Relaxed structures: Pd9Cu2Zn

In Pd9Cu2Zn, one Zn atom in 4 was replaced by Al or Cd. All runs used one cell of 48 atoms, in which the atoms and the lattice relaxed.

Pd9Cu2Zn (P4/mmm), relaxed in r2SCAN:
{"group": "P4/mmm", "cell": {"a": 3.851, "c": 11.533}, "sites": [["Cu", "2h", 0.5, 0.5, 0.3343], ["Pd", "1a", 0, 0, 0], ["Pd", "2e", 0, 0.5, 0.5], ["Pd", "2g", 0, 0, 0.3346], ["Pd", "4i", 0, 0.5, 0.1684], ["Zn", "1c", 0.5, 0.5, 0]]}

Pd9Cu2Zn (P4/mmm), relaxed in r2SCAN+SOC:
{"group": "P4/mmm", "cell": {"a": 3.851, "c": 11.534}, "sites": [["Cu", "2h", 0.5, 0.5, 0.3343], ["Pd", "1a", 0, 0, 0], ["Pd", "2e", 0, 0.5, 0.5], ["Pd", "2g", 0, 0, 0.3345], ["Pd", "4i", 0, 0.5, 0.1684], ["Zn", "1c", 0.5, 0.5, 0]]}

Pd9Cu2Zn (P4/mmm), relaxed in HSE06:
{"group": "P4/mmm", "cell": {"a": 3.859, "c": 11.583}, "sites": [["Cu", "2h", 0.5, 0.5, 0.3344], ["Pd", "1a", 0, 0, 0], ["Pd", "2e", 0, 0.5, 0.5], ["Pd", "2g", 0, 0, 0.3351], ["Pd", "4i", 0, 0.5, 0.1686], ["Zn", "1c", 0.5, 0.5, 0]]}

Al substituting for Zn in Pd9Cu2Zn (P4/mmm), 1 in 4, relaxed in r2SCAN:
{"group": "I4/mmm", "cell": {"a": 7.704, "c": 23.059}, "sites": [["Al", "2b", 0, 0, 0.5], ["Cu", "4e", 0, 0, 0.167], ["Cu", "4e", 0, 0, 0.3327], ["Cu", "8g", 0, 0.5, 0.1672], ["Pd", "8h", 0.2488, 0.2488, 0.5], ["Pd", "16m", 0.2499, 0.2499, 0.1672], ["Pd", "16n", 0, 0.249, 0.416], ["Pd", "16n", 0, 0.25, 0.25], ["Pd", "16n", 0, 0.2501, 0.0841], ["Zn", "2a", 0, 0, 0], ["Zn", "4c", 0, 0.5, 0]]}

Al substituting for Zn in Pd9Cu2Zn (P4/mmm), 1 in 4, relaxed in PBEsol:
{"group": "I4/mmm", "cell": {"a": 7.647, "c": 22.901}, "sites": [["Al", "2a", 0, 0, 0], ["Cu", "4e", 0, 0, 0.1673], ["Cu", "4e", 0, 0, 0.3329], ["Cu", "8g", 0, 0.5, 0.1672], ["Pd", "8h", 0.249, 0.249, 0], ["Pd", "16m", 0.2499, 0.2499, 0.3327], ["Pd", "16n", 0, 0.2493, 0.0842], ["Pd", "16n", 0, 0.25, 0.4157], ["Pd", "16n", 0, 0.25, 0.25], ["Zn", "2b", 0, 0, 0.5], ["Zn", "4c", 0, 0.5, 0]]}

Al substituting for Zn in Pd9Cu2Zn (P4/mmm), 1 in 4, relaxed in HSE06:
{"group": "I4/mmm", "cell": {"a": 7.721, "c": 23.135}, "sites": [["Al", "2b", 0, 0, 0.5], ["Cu", "4e", 0, 0, 0.167], ["Cu", "4e", 0, 0, 0.3327], ["Cu", "8g", 0, 0.5, 0.1671], ["Pd", "8h", 0.248, 0.248, 0.5], ["Pd", "16m", 0.2499, 0.2499, 0.1674], ["Pd", "16n", 0, 0.2486, 0.4161], ["Pd", "16n", 0, 0.25, 0.25], ["Pd", "16n", 0, 0.2502, 0.084], ["Zn", "2a", 0, 0, 0], ["Zn", "4c", 0, 0.5, 0]]}

Cd substituting for Zn in Pd9Cu2Zn (P4/mmm), 1 in 4, relaxed in r2SCAN:
{"group": "I4/mmm", "cell": {"a": 7.72, "c": 23.139}, "sites": [["Cd", "2b", 0, 0, 0.5], ["Cu", "4e", 0, 0, 0.1679], ["Cu", "4e", 0, 0, 0.3332], ["Cu", "8g", 0, 0.5, 0.1681], ["Pd", "8h", 0.245, 0.245, 0], ["Pd", "16m", 0.2496, 0.2496, 0.1679], ["Pd", "16n", 0, 0.2489, 0.0852], ["Pd", "16n", 0, 0.2498, 0.2502], ["Pd", "16n", 0, 0.2543, 0.4144], ["Zn", "2a", 0, 0, 0], ["Zn", "4c", 0, 0.5, 0]]}

Cd substituting for Zn in Pd9Cu2Zn (P4/mmm), 1 in 4, relaxed in PBEsol:
{"group": "I4/mmm", "cell": {"a": 7.658, "c": 22.996}, "sites": [["Cd", "2b", 0, 0, 0.5], ["Cu", "4e", 0, 0, 0.1678], ["Cu", "4e", 0, 0, 0.3331], ["Cu", "8g", 0, 0.5, 0.168], ["Pd", "8h", 0.2452, 0.2452, 0], ["Pd", "16m", 0.2496, 0.2496, 0.1678], ["Pd", "16n", 0, 0.249, 0.0852], ["Pd", "16n", 0, 0.2498, 0.2502], ["Pd", "16n", 0, 0.254, 0.4143], ["Zn", "2a", 0, 0, 0], ["Zn", "4c", 0, 0.5, 0]]}

Cd substituting for Zn in Pd9Cu2Zn (P4/mmm), 1 in 4, relaxed in r2SCAN+SOC:
{"group": "I4/mmm", "cell": {"a": 7.72, "c": 23.141}, "sites": [["Cd", "2b", 0, 0, 0.5], ["Cu", "4e", 0, 0, 0.1678], ["Cu", "4e", 0, 0, 0.3332], ["Cu", "8g", 0, 0.5, 0.1681], ["Pd", "8h", 0.245, 0.245, 0], ["Pd", "16m", 0.2496, 0.2496, 0.1679], ["Pd", "16n", 0, 0.2489, 0.0852], ["Pd", "16n", 0, 0.2498, 0.2502], ["Pd", "16n", 0, 0.2543, 0.4144], ["Zn", "2a", 0, 0, 0], ["Zn", "4c", 0, 0.5, 0]]}

Cd substituting for Zn in Pd9Cu2Zn (P4/mmm), 1 in 4, relaxed in HSE06:
{"group": "I4/mmm", "cell": {"a": 7.733, "c": 23.257}, "sites": [["Cd", "2b", 0, 0, 0.5], ["Cu", "4e", 0, 0, 0.168], ["Cu", "4e", 0, 0, 0.333], ["Cu", "8g", 0, 0.5, 0.1681], ["Pd", "8h", 0.245, 0.245, 0], ["Pd", "16m", 0.2497, 0.2497, 0.1682], ["Pd", "16n", 0, 0.2489, 0.0853], ["Pd", "16n", 0, 0.2498, 0.2502], ["Pd", "16n", 0, 0.2542, 0.4144], ["Zn", "2a", 0, 0, 0], ["Zn", "4c", 0, 0.5, 0]]}
